Relaxed structures: Sn2Si5C6Ge

One point defect at a time was put into Sn2Si5C6Ge: Ge-on-Si antisite (site 3 of 5); Si-on-Sn antisite (next to 2 C); Ge interstitial. The perfect cell has 28 atoms. Its lattice was held, and the atoms relaxed.

Sn2Si5C6Ge (P1), relaxed in r2SCAN:
28
Lattice="-5.575 1.598 -0.0089 0 6.3922 0 0.9975 3.1961 -10.0586" pbc="T T T"
C 0.788 6.392 -9.929
C 0.788 9.588 -9.929
Si 0.418 4.794 -8.928
Si 0.418 7.99 -8.928
C -1.498 4.794 -8.673
C -1.498 7.99 -8.673
Si -2.144 6.392 -7.871
Si -2.144 9.588 -7.871
C -3.961 6.392 -7.319
C -3.961 9.588 -7.319
Si -4.242 4.794 -6.227
Si -4.242 7.99 -6.227
Ge -0.916 3.197 -5.973
Ge -0.916 6.393 -5.973
C -3.819 4.795 -4.305
C -3.819 7.991 -4.305
Sn -1.656 4.795 -4.169
Sn -1.656 7.991 -4.169
Si -4.142 3.196 -3.25
Si -4.142 6.392 -3.25
C -0.328 1.598 -2.47
C -0.328 4.795 -2.47
C -2.916 3.195 -1.76
C -2.916 6.392 -1.76
Si -0.972 3.196 -1.62
Si -0.972 6.392 -1.62
Sn -3.617 1.597 -0.488
Sn -3.617 4.794 -0.488

Sn2Si5C6Ge (P1), relaxed in PBEsol:
28
Lattice="-5.5641 1.5944 -0.0095 0 6.3778 0 0.9945 3.1889 -10.0409" pbc="T T T"
C 0.789 6.378 -9.904
C 0.789 9.567 -9.904
Si 0.417 4.783 -8.903
Si 0.417 7.972 -8.903
C -1.497 4.783 -8.665
C -1.497 7.972 -8.665
Si -2.149 6.377 -7.869
Si -2.149 9.566 -7.869
C -3.959 6.377 -7.307
C -3.959 9.566 -7.307
Si -4.219 4.783 -6.217
Si -4.219 7.972 -6.217
Ge -0.915 3.19 -5.968
Ge -0.915 6.379 -5.968
C -3.816 4.784 -4.302
C -3.816 7.973 -4.302
Sn -1.655 4.785 -4.149
Sn -1.655 7.974 -4.149
Si -4.136 3.189 -3.248
Si -4.136 6.378 -3.248
C -0.324 1.595 -2.456
C -0.324 4.784 -2.456
C -2.908 3.188 -1.766
C -2.908 6.377 -1.766
Si -0.971 3.189 -1.61
Si -0.971 6.378 -1.61
Sn -3.616 1.594 -0.495
Sn -3.616 4.783 -0.495

A neutral Ge-on-Si antisite (site 3 of 5) in Sn2Si5C6Ge (P1), 28-atom cell, relaxed in r2SCAN:
28
Lattice="-5.575 1.598 -0.0089 0 6.3922 0 0.9975 3.1961 -10.0586" pbc="T T T"
C 0.789 6.39 -9.947
C 0.792 9.59 -9.929
Si 0.42 4.802 -8.94
Si 0.423 7.982 -8.947
C -1.492 4.794 -8.668
C -1.482 7.989 -8.685
Si -2.138 6.4 -7.884
Si -2.138 9.579 -7.888
C -3.955 6.439 -7.364
C -3.956 9.54 -7.368
Ge -4.258 4.793 -6.222
Si -4.241 7.99 -6.242
Ge -0.975 3.192 -5.951
Ge -0.915 6.398 -5.987
C -3.823 7.99 -4.305
C -3.803 4.796 -4.229
Sn -1.65 4.823 -4.159
Sn -1.661 7.964 -4.156
Si -4.14 3.189 -3.232
Si -4.144 6.4 -3.228
C -0.327 1.596 -2.465
C -0.332 4.798 -2.462
C -2.912 3.187 -1.753
C -2.916 6.4 -1.748
Si -0.972 3.194 -1.625
Si -0.974 6.395 -1.612
Sn -3.616 1.599 -0.477
Sn -3.616 4.792 -0.493

A neutral Ge-on-Si antisite (site 3 of 5) in Sn2Si5C6Ge (P1), 28-atom cell, relaxed in PBEsol:
28
Lattice="-5.5641 1.5944 -0.0095 0 6.3778 0 0.9945 3.1889 -10.0409" pbc="T T T"
C 0.79 6.376 -9.922
C 0.793 9.569 -9.903
Si 0.419 4.792 -8.916
Si 0.422 7.964 -8.923
C -1.492 4.784 -8.661
C -1.481 7.97 -8.679
Si -2.142 6.386 -7.881
Si -2.143 9.557 -7.889
C -3.953 6.424 -7.351
C -3.955 9.519 -7.355
Ge -4.235 4.782 -6.211
Si -4.218 7.972 -6.229
Ge -0.914 6.383 -5.976
Ge -0.973 3.185 -5.95
C -3.819 7.972 -4.303
C -3.8 4.785 -4.227
Sn -1.648 4.807 -4.139
Sn -1.659 7.952 -4.136
Si -4.134 3.18 -3.23
Si -4.139 6.387 -3.225
C -0.323 1.591 -2.451
C -0.327 4.788 -2.448
C -2.904 3.18 -1.758
C -2.907 6.385 -1.753
Si -0.971 3.186 -1.615
Si -0.972 6.38 -1.601
Sn -3.615 1.596 -0.484
Sn -3.615 4.781 -0.5

A neutral Si-on-Sn antisite (next to 2 C) in Sn2Si5C6Ge (P1), 28-atom cell, relaxed in r2SCAN:
28
Lattice="-5.575 1.598 -0.0089 0 6.3922 0 0.9975 3.1961 -10.0586" pbc="T T T"
C 0.779 6.406 -9.963
C 0.768 9.576 -9.974
Si 0.41 4.791 -8.96
Si 0.417 7.994 -8.931
C -1.503 4.79 -8.67
C -1.485 7.994 -8.609
Si -2.127 6.379 -7.828
Si -2.122 9.601 -7.802
C -3.954 6.39 -7.329
C -3.977 9.592 -7.297
Si -4.212 4.806 -6.199
Si -4.268 7.981 -6.221
Ge -0.908 3.38 -5.85
Ge -0.95 6.205 -5.875
C -3.612 4.793 -4.285
C -3.791 7.994 -4.31
Sn -1.627 7.984 -4.242
Si -1.681 4.798 -4.142
Si -4.143 6.39 -3.283
Si -4.104 3.198 -3.247
C -0.457 4.787 -2.65
C -0.334 1.606 -2.515
C -2.961 6.395 -1.758
C -2.927 3.192 -1.736
Si -0.997 3.2 -1.67
Si -1.007 6.389 -1.684
Sn -3.631 1.596 -0.478
Sn -3.609 4.795 -0.457

A neutral Si-on-Sn antisite (next to 2 C) in Sn2Si5C6Ge (P1), 28-atom cell, relaxed in PBEsol:
28
Lattice="-5.5641 1.5944 -0.0095 0 6.3778 0 0.9945 3.1889 -10.0409" pbc="T T T"
C 0.77 9.554 -9.951
C 0.781 6.391 -9.939
Si 0.412 4.78 -8.936
Si 0.419 7.976 -8.908
C -1.501 4.778 -8.663
C -1.482 7.976 -8.6
Si -2.13 6.365 -7.827
Si -2.125 9.579 -7.799
C -3.953 6.376 -7.32
C -3.974 9.57 -7.287
Si -4.186 4.795 -6.188
Si -4.251 7.962 -6.214
Ge -0.952 6.181 -5.866
Ge -0.904 3.382 -5.845
C -3.612 4.782 -4.282
C -3.791 7.976 -4.31
Sn -1.629 7.97 -4.222
Si -1.687 4.783 -4.109
Si -4.142 6.375 -3.281
Si -4.1 3.191 -3.246
C -0.45 4.776 -2.635
C -0.328 1.602 -2.502
C -2.952 6.379 -1.765
C -2.918 3.186 -1.742
Si -0.992 3.193 -1.66
Si -1.004 6.375 -1.675
Sn -3.627 1.593 -0.485
Sn -3.605 4.784 -0.46

A neutral Ge interstitial in Sn2Si5C6Ge (P1), 28-atom cell, relaxed in r2SCAN:
29
Lattice="-5.575 1.598 -0.0089 0 6.3922 0 0.9975 3.1961 -10.0586" pbc="T T T"
C 0.824 9.493 -10.012
C 0.831 6.348 -9.911
Si 0.507 4.682 -9.061
Si 0.49 7.952 -8.985
C -1.345 4.724 -8.759
C -1.391 7.937 -8.708
Si -1.992 6.265 -7.999
Si -1.993 9.575 -7.947
C -3.841 6.191 -7.66
C -3.837 9.573 -7.516
Si -3.705 7.834 -6.784
Si -4.129 4.745 -6.327
Ge -0.798 3.065 -6.049
Ge -1.503 7.127 -5.955
Ge 0.407 6.014 -5.169
Sn -1.653 4.647 -4.219
C -3.823 4.791 -4.235
Sn -1.95 8.172 -3.804
C -4.078 8.007 -3.695
Si -4.272 3.272 -3.02
Si -4.195 6.303 -3.029
C -0.424 4.696 -2.408
C -0.439 1.609 -2.314
C -2.912 6.322 -1.654
C -2.964 3.213 -1.62
Si -1 6.316 -1.615
Si -1.045 3.193 -1.509
Sn -3.616 1.558 -0.478
Sn -3.617 4.779 -0.392

A neutral Ge interstitial in Sn2Si5C6Ge (P1), 28-atom cell, relaxed in PBEsol:
29
Lattice="-5.5641 1.5944 -0.0095 0 6.3778 0 0.9945 3.1889 -10.0409" pbc="T T T"
C 0.828 9.468 -9.989
C 0.826 6.335 -9.88
Si 0.511 4.669 -9.04
Si 0.487 7.939 -8.954
C -1.342 4.708 -8.762
C -1.394 7.925 -8.691
Si -1.99 6.246 -8.01
Si -2.001 9.561 -7.938
C -3.825 6.179 -7.641
C -3.841 9.563 -7.484
Si -3.674 7.825 -6.762
Si -4.103 4.748 -6.304
Ge -0.793 3.108 -6.031
Ge -1.441 7.138 -5.985
Ge 0.401 5.937 -5.167
Sn -1.681 4.644 -4.168
C -3.84 4.779 -4.245
Sn -1.949 8.112 -3.801
C -4.08 7.983 -3.698
Si -4.273 3.27 -3.026
Si -4.193 6.278 -3.021
C -0.42 4.68 -2.394
C -0.439 1.605 -2.304
C -2.901 6.303 -1.66
C -2.961 3.211 -1.633
Si -0.995 6.3 -1.607
Si -1.05 3.182 -1.495
Sn -3.614 1.555 -0.493
Sn -3.621 4.771 -0.392
